Relaxed structures: In3GaAs4

One point defect at a time was put into In3GaAs4: Ga vacancy; As vacancy (next to 2 Ga and 2 In); As vacancy (next to 1 Ga and 3 In). The perfect cell has 32 atoms. Its lattice was held, and the atoms relaxed.

A neutral Ga vacancy in In3GaAs4 (Amm2), 32-atom cell, relaxed in PBEsol:
{"group": "Imm2", "cell": {"a": 8.467, "b": 16.912, "c": 11.972}, "sites": [["As", "4c", 0.2114, 0, 0.2265], ["As", "4c", 0.2406, 0.5, 0.2493], ["As", "4d", 0, 0.1206, 0.0238], ["As", "4d", 0, 0.1248, 0.4975], ["As", "4d", 0, 0.3772, 0.5015], ["As", "4d", 0, 0.3778, 0.006], ["As", "8e", 0.2381, 0.2502, 0.2459], ["Ga", "2b", 0, 0.5, 0.1275], ["Ga", "4d", 0, 0.2513, 0.1198], ["In", "2a", 0, 0, 0.6264], ["In", "2b", 0, 0.5, 0.6387], ["In", "4d", 0, 0.2503, 0.6258], ["In", "8e", 0.2396, 0.126, 0.8816], ["In", "8e", 0.2493, 0.3812, 0.868]]}

A neutral As vacancy (next to 2 Ga and 2 In) in In3GaAs4 (Amm2), 32-atom cell, spin-polarized, relaxed in PBEsol:
{"group": "Imm2", "cell": {"a": 8.467, "b": 16.912, "c": 11.972}, "sites": [["As", "2a", 0, 0, 0.5034], ["As", "2b", 0, 0.5, 0.0048], ["As", "2b", 0, 0.5, 0.475], ["As", "4d", 0, 0.2489, 0.4963], ["As", "4d", 0, 0.2585, 0.0051], ["As", "8e", 0.2421, 0.382, 0.2493], ["As", "8e", 0.246, 0.1246, 0.2403], ["Ga", "4d", 0, 0.151, 0.1418], ["Ga", "4d", 0, 0.381, 0.1308], ["In", "4c", 0.1929, 0, 0.8989], ["In", "4c", 0.2443, 0, 0.3743], ["In", "4d", 0, 0.1272, 0.6282], ["In", "4d", 0, 0.3804, 0.6097], ["In", "8e", 0.2494, 0.2529, 0.3697]]}

A neutral As vacancy (next to 1 Ga and 3 In) in In3GaAs4 (Amm2), 32-atom cell, spin-polarized, relaxed in PBEsol:
31
Lattice="0 -8.4674 0 8.4559 -4.2337 5.986 -8.4559 4.2337 5.986" pbc="T T T"
As 0.054 -4.003 0.156
In -0.019 -6.241 1.476
In 0.177 -1.844 1.742
As 2.114 -6.426 3.014
As -2.146 -6.282 3.033
As -2.134 -2.172 3.072
In 2.114 -8.997 3.885
Ga -2.144 -4.249 4.444
In -6.342 0.043 4.536
In 6.398 -8.438 4.576
In -2.17 0.03 4.576
Ga 2.114 -4.786 4.796
As 0.16 -8.546 5.775
As 4.068 -8.546 5.775
As -0.035 -4.27 5.886
As 4.263 -4.27 5.886
As -4.235 -4.139 5.874
As -4.282 0.231 6.142
In 4.194 -10.549 7.448
In 0.014 -6.471 7.42
In 4.214 -6.471 7.42
In 0.034 -2.082 7.448
In -4.209 -2.007 7.462
In -4.405 -6.077 7.728
As 2.114 -6.391 9.037
As -2.082 -2.048 9.019
As -2.094 -6.406 9.058
As 2.114 -2.003 9.052
Ga -2.084 -0.015 10.43
Ga 2.114 -8.412 10.472
As 0.007 -8.373 11.86
